Crystal record: AgBS2 (R3m)

AgBS2 was derived from LiBSe2 (R3m; itself made from ZnTe by substitution) by replacing Se by S, then replacing Li by Ag.

GPAW relaxed the cell in PBE, with GPAW's PBE PAW data sets, plane waves to 500 eV, Gaussian smearing of 0.02 eV. That geometry also served for the hybrid HSE06@PBE (GPAW) and SCAN (VASP). A copy was also relaxed with the machine-learned potential PET-OMAD-S.

Computing times, on virtual CPUs of a shared server
Method | k-points | One run
PBE (GPAW) | 9×9×9 | 99 s on 2 CPUs
SCAN (VASP) | 9×9×9 | not given
HSE06@PBE (GPAW) | 5×5×5 | 6.5 min on 2 CPUs
PET-OMAD-S | n/a | under 1 s on 1 CPU
One run is the wall time to compute the 4-atom cell from scratch, at fixed geometry with those k-points, plus any analysis of its bands, orbitals and charges, which differs between methods.

A machine-learned potential finds that this structure, once disturbed, distorts and gains at least 215 meV per atom. The formation energy's elemental references include the S8 molecule. In PBE, the valence edge lies off the points of symmetry and was only roughly located, which at times puts the hole mass 10% or more off.

Property | Method and value
Band gap (eV) | PBE gives 0.53, HSE06@PBE gives 1.43, SCAN gives 0.81
Formation energy (eV/atom) | PBE gives 0.039, PET-OMAD-S gives −0.013
Volume per atom (Å³) | PBE gives 16.73, PET-OMAD-S gives 15.84
Harmonic-mean hole mass (m_e) | PBE gives 0.66, SCAN gives 0.69

In PBE the gap is nearly direct; the valence edge is mainly S p; the conduction edge is mainly S s and B s. Local-orbital vdW-DF in the program SIESTA disagrees on the volume per atom, giving 18.04 Å³.

At 0 K, PET-OMAD-S finds it unstable against strain. In PBE it is unstable against its elements.

data_AgBS2
_symmetry_space_group_name_H-M 'R3m'
_symmetry_Int_Tables_number 160
_cell_length_a 3.404
_cell_length_b 3.404
_cell_length_c 19.998
_cell_angle_alpha 90
_cell_angle_beta 90
_cell_angle_gamma 120
loop_
_atom_site_label
_atom_site_fract_x
_atom_site_fract_y
_atom_site_fract_z
Ag1 0 0 0.2619
B1 0 0 0.7587
S1 0 0 0.8461
S2 0 0 0.3833

Ag has 4 S at 2.43 to 2.56 Å; B has 4 S at 1.75 to 2.14 Å.